Relaxed structures: Cu3FeS4

In Cu3FeS4, one Fe atom in 4 was replaced by Ni, Sb or Au. All runs used one cell of 32 atoms, in which the atoms and the lattice relaxed.

Ni substituting for Fe in Cu3FeS4 (I-42m), 1 in 4, spin-polarized, relaxed in PBEsol:
{"group": "I-4m2", "cell": {"a": 7.278, "c": 20.146}, "sites": [["Cu", "4e", 0, 0, 0.2508], ["Cu", "4f", 0, 0.5, 0.5015], ["Cu", "16j", 0.2487, 0.251, 0.6244], ["Fe", "2a", 0, 0, 0], ["Fe", "2c", 0, 0.5, 0.25], ["Fe", "2d", 0, 0.5, 0.75], ["Ni", "2b", 0, 0, 0.5], ["S", "8i", 0, 0.242, 0.5604], ["S", "8i", 0, 0.2425, 0.0604], ["S", "8i", 0, 0.2568, 0.8108], ["S", "8i", 0, 0.2579, 0.3117]]}

Ni substituting for Fe in Cu3FeS4 (I-42m), 1 in 4, spin-polarized, relaxed in r2SCAN (doubtful):
{"group": "I-4m2", "cell": {"a": 7.36, "c": 20.638}, "sites": [["Cu", "4e", 0, 0, 0.2495], ["Cu", "4f", 0, 0.5, 0.5023], ["Cu", "16j", 0.2485, 0.2497, 0.6242], ["Fe", "2a", 0, 0, 0], ["Fe", "2c", 0, 0.5, 0.25], ["Fe", "2d", 0, 0.5, 0.75], ["Ni", "2b", 0, 0, 0.5], ["S", "8i", 0, 0.2423, 0.5611], ["S", "8i", 0, 0.249, 0.0615], ["S", "8i", 0, 0.252, 0.3122], ["S", "8i", 0, 0.2521, 0.8129]]}

Sb substituting for Fe in Cu3FeS4 (I-42m), 1 in 4, spin-polarized, relaxed in PBEsol:
{"group": "I-4m2", "cell": {"a": 7.342, "c": 20.53}, "sites": [["Cu", "4e", 0, 0, 0.2529], ["Cu", "4f", 0, 0.5, 0.0033], ["Cu", "16j", 0.2415, 0.2479, 0.128], ["Fe", "2a", 0, 0, 0], ["Fe", "2c", 0, 0.5, 0.25], ["Fe", "2d", 0, 0.5, 0.75], ["S", "8i", 0, 0.2412, 0.0616], ["S", "8i", 0, 0.2539, 0.8084], ["S", "8i", 0, 0.2586, 0.3113], ["S", "8i", 0, 0.2676, 0.569], ["Sb", "2b", 0, 0, 0.5]]}

Sb substituting for Fe in Cu3FeS4 (I-42m), 1 in 4, spin-polarized, relaxed in r2SCAN:
{"group": "I-4m2", "cell": {"a": 7.424, "c": 20.935}, "sites": [["Cu", "4e", 0, 0, 0.2514], ["Cu", "4f", 0, 0.5, 0.0028], ["Cu", "16j", 0.2416, 0.2488, 0.1277], ["Fe", "2a", 0, 0, 0], ["Fe", "2c", 0, 0.5, 0.25], ["Fe", "2d", 0, 0.5, 0.75], ["S", "8i", 0, 0.2462, 0.0623], ["S", "8i", 0, 0.2511, 0.8104], ["S", "8i", 0, 0.2533, 0.312], ["S", "8i", 0, 0.2637, 0.5676], ["Sb", "2b", 0, 0, 0.5]]}

Au substituting for Fe in Cu3FeS4 (I-42m), 1 in 4, spin-polarized, relaxed in PBEsol:
{"group": "I-4m2", "cell": {"a": 7.294, "c": 20.481}, "sites": [["Au", "2b", 0, 0, 0.5], ["Cu", "4e", 0, 0, 0.2539], ["Cu", "4f", 0, 0.5, 0.0005], ["Cu", "16j", 0.2459, 0.2464, 0.8733], ["Fe", "2a", 0, 0, 0], ["Fe", "2c", 0, 0.5, 0.25], ["Fe", "2d", 0, 0.5, 0.75], ["S", "8i", 0, 0.243, 0.0614], ["S", "8i", 0, 0.2546, 0.8079], ["S", "8i", 0, 0.2605, 0.312], ["S", "8i", 0, 0.2641, 0.5675]]}

Au substituting for Fe in Cu3FeS4 (I-42m), 1 in 4, spin-polarized, relaxed in r2SCAN (doubtful):
{"group": "I-4m2", "cell": {"a": 7.416, "c": 20.724}, "sites": [["Au", "2b", 0, 0, 0.5], ["Cu", "4e", 0, 0, 0.2524], ["Cu", "4f", 0, 0.5, 0.5008], ["Cu", "16j", 0.247, 0.2483, 0.8741], ["Fe", "2a", 0, 0, 0], ["Fe", "2c", 0, 0.5, 0.25], ["Fe", "2d", 0, 0.5, 0.75], ["S", "8i", 0, 0.2486, 0.062], ["S", "8i", 0, 0.2492, 0.8107], ["S", "8i", 0, 0.2539, 0.3129], ["S", "8i", 0, 0.2635, 0.5667]]}
